Relaxed structures: AuCu2

In AuCu2, every Cu atom was replaced by Mn or Zn. Each began in the structure of AuCu2, and the atoms and the lattice relaxed within its symmetry.

AuCu2 (I4/mmm), unstable to distortion according to a learned potential, relaxed in PBEsol (VASP):
{"group": "I4/mmm", "cell": {"a": 3.058, "c": 8.522}, "sites": [["Au", "2a", 0, 0, 0], ["Cu", "4e", 0, 0, 0.3222]]}

AuZn2 (I4/mmm), unstable to distortion according to a learned potential, relaxed in PBEsol (VASP):
{"group": "I4/mmm", "cell": {"a": 3.299, "c": 8.256}, "sites": [["Au", "2a", 0, 0, 0], ["Zn", "4e", 0, 0, 0.3306]]}

AuZn2 (I4/mmm), held on the lattice of AuCu2, relaxed in PBEsol (VASP):
{"group": "I4/mmm", "cell": {"a": 3.058, "c": 8.522}, "sites": [["Au", "2a", 0, 0, 0], ["Zn", "4e", 0, 0, 0.327]]}
